Relaxed structures: Ni3Cu3Sn2

The amount of Co in Ni3Cu3Sn2 was varied, by putting it in place of one Cu atom in cells of 24 and 16 atoms. In each cell the atoms and the lattice relaxed.

Co substituting for Cu in Ni3Cu3Sn2 (P-6m2), 11.1% Co, spin-polarized, relaxed in PBEsol (VASP):
24
Lattice="2.66 -4.6181 -4.2235 -5.3168 0 -4.2216 2.66 4.6181 -4.2235" pbc="T T T"
Cu 2.68 0.105 -8.451
Cu -1.218 -2.385 -8.434
Sn 0.002 0.002 -8.446
Cu -1.439 2.245 -8.444
Sn -0.003 3.098 -6.369
Ni -1.285 -3.814 -6.331
Ni 1.281 -3.805 -6.321
Ni 0.011 -1.564 -6.336
Sn -2.653 -1.52 -6.299
Sn 2.66 -1.531 -6.335
Ni -3.936 0.813 -6.347
Ni -1.371 0.804 -6.337
Ni 1.361 0.789 -6.325
Ni 3.96 0.789 -6.345
Ni 2.66 3.028 -6.335
Ni -2.666 3.054 -6.332
Cu -1.217 -2.373 -4.224
Cu 1.273 -2.346 -4.211
Sn -5.266 0 -4.232
Co -2.658 -0.001 -4.222
Sn -0.05 0 -4.212
Cu 2.641 0.105 -4.219
Cu -1.438 2.233 -4.234
Cu 1.388 2.272 -4.235

Co substituting for Cu in Ni3Cu3Sn2 (P-6m2), 16.7% Co, spin-polarized, relaxed in PBEsol (VASP):
16
Lattice="5.2926 0 0 -2.6463 4.6099 0 0 0 8.4653" pbc="T T T"
Cu 1.434 2.212 0
Cu 3.859 2.212 0
Co 0 4.6 0
Sn 2.646 4.6 0
Ni 1.365 0.807 2.118
Ni 3.928 0.807 2.118
Ni 2.646 3.047 2.119
Sn 0 3.095 2.084
Sn 0 0.01 4.233
Cu 2.646 0.115 4.233
Cu 1.394 2.273 4.233
Cu 3.899 2.273 4.233
Ni 1.365 0.807 6.347
Ni 3.928 0.807 6.347
Ni 2.646 3.047 6.346
Sn 0 3.095 6.382
